Relaxed structures: Hf2SnGeO8

Biaxial strain was applied to Hf2SnGeO8 in the (001) plane. Positive strain is tensile. Indices refer to the conventional cell of the ordered crystal (Immm). The atoms and the rest of the lattice relaxed, so that the only stress is the imposed one.

Hf2SnGeO8 (Immm), relaxed in PBE (Quantum ESPRESSO):
{"group": "Immm", "cell": {"a": 6.313, "b": 6.736, "c": 6.789}, "sites": [["Ge", "2a", 0, 0, 0], ["Hf", "4f", 0.2498, 0.5, 0], ["O", "4g", 0, 0.2963, 0], ["O", "4h", 0, 0.1971, 0.5], ["O", "8m", 0.2319, 0, 0.1885], ["Sn", "2b", 0, 0.5, 0.5]]}

Hf2SnGeO8 (Immm), relaxed in r2SCAN+rVV10 (VASP):
{"group": "Immm", "cell": {"a": 6.24, "b": 6.629, "c": 6.679}, "sites": [["Ge", "2a", 0, 0, 0], ["Hf", "4f", 0.2497, 0.5, 0], ["O", "4g", 0, 0.2944, 0], ["O", "4h", 0, 0.1976, 0.5], ["O", "8m", 0.2315, 0, 0.1888], ["Sn", "2b", 0, 0.5, 0.5]]}

Hf2SnGeO8 (Immm), -0.8% biaxial strain in the (001) plane, relaxed in PBE (Quantum ESPRESSO):
{"group": "Immm", "cell": {"a": 6.262, "b": 6.682, "c": 6.803}, "sites": [["Ge", "2a", 0, 0, 0], ["Hf", "4f", 0.2496, 0.5, 0], ["O", "4g", 0, 0.2949, 0], ["O", "4h", 0, 0.1973, 0.5], ["O", "8m", 0.2323, 0, 0.189], ["Sn", "2b", 0, 0.5, 0.5]]}

Hf2SnGeO8 (Immm), -0.8% biaxial strain in the (001) plane, relaxed in r2SCAN+rVV10 (VASP):
{"group": "Immm", "cell": {"a": 6.191, "b": 6.576, "c": 6.694}, "sites": [["Ge", "2a", 0, 0, 0], ["Hf", "4f", 0.2494, 0.5, 0], ["O", "4g", 0, 0.2932, 0], ["O", "4h", 0, 0.1977, 0.5], ["O", "8m", 0.2319, 0, 0.1893], ["Sn", "2b", 0, 0.5, 0.5]]}

Hf2SnGeO8 (Immm), -1.6% biaxial strain in the (001) plane, relaxed in PBE (Quantum ESPRESSO):
{"group": "Immm", "cell": {"a": 6.212, "b": 6.628, "c": 6.818}, "sites": [["Ge", "2a", 0, 0, 0], ["Hf", "4f", 0.2494, 0.5, 0], ["O", "4g", 0, 0.2935, 0], ["O", "4h", 0, 0.1975, 0.5], ["O", "8m", 0.2326, 0, 0.1895], ["Sn", "2b", 0, 0.5, 0.5]]}

Hf2SnGeO8 (Immm), -1.6% biaxial strain in the (001) plane, relaxed in r2SCAN+rVV10 (VASP):
{"group": "Immm", "cell": {"a": 6.141, "b": 6.523, "c": 6.71}, "sites": [["Ge", "2a", 0, 0, 0], ["Hf", "4f", 0.2492, 0.5, 0], ["O", "4g", 0, 0.292, 0], ["O", "4h", 0, 0.1978, 0.5], ["O", "8m", 0.2322, 0, 0.1899], ["Sn", "2b", 0, 0.5, 0.5]]}

Hf2SnGeO8 (Immm), -2.4% biaxial strain in the (001) plane, relaxed in PBE (Quantum ESPRESSO):
{"group": "Immm", "cell": {"a": 6.161, "b": 6.574, "c": 6.832}, "sites": [["Ge", "2a", 0, 0, 0], ["Hf", "4f", 0.2492, 0.5, 0], ["O", "4g", 0, 0.2922, 0], ["O", "4h", 0, 0.1977, 0.5], ["O", "8m", 0.2329, 0, 0.1901], ["Sn", "2b", 0, 0.5, 0.5]]}

Hf2SnGeO8 (Immm), -2.4% biaxial strain in the (001) plane, relaxed in r2SCAN+rVV10 (VASP):
{"group": "Immm", "cell": {"a": 6.091, "b": 6.47, "c": 6.726}, "sites": [["Ge", "2a", 0, 0, 0], ["Hf", "4f", 0.249, 0.5, 0], ["O", "4g", 0, 0.2909, 0], ["O", "4h", 0, 0.1979, 0.5], ["O", "8m", 0.2325, 0, 0.1905], ["Sn", "2b", 0, 0.5, 0.5]]}

Hf2SnGeO8 (Immm), -2.4% biaxial strain in the (001) plane, other dimensions held, relaxed in PBE (Quantum ESPRESSO):
{"group": "Immm", "cell": {"a": 6.161, "b": 6.574, "c": 6.789}, "sites": [["Ge", "2a", 0, 0, 0], ["Hf", "4f", 0.2491, 0.5, 0], ["O", "4g", 0, 0.2922, 0], ["O", "4h", 0, 0.1979, 0.5], ["O", "8m", 0.2327, 0, 0.19], ["Sn", "2b", 0, 0.5, 0.5]]}

Hf2SnGeO8 (Immm), -2.4% biaxial strain in the (001) plane, other dimensions held, relaxed in r2SCAN+rVV10 (VASP):
{"group": "Immm", "cell": {"a": 6.091, "b": 6.47, "c": 6.679}, "sites": [["Ge", "2a", 0, 0, 0], ["Hf", "4f", 0.2489, 0.5, 0], ["O", "4g", 0, 0.2909, 0], ["O", "4h", 0, 0.1981, 0.5], ["O", "8m", 0.2322, 0, 0.1904], ["Sn", "2b", 0, 0.5, 0.5]]}
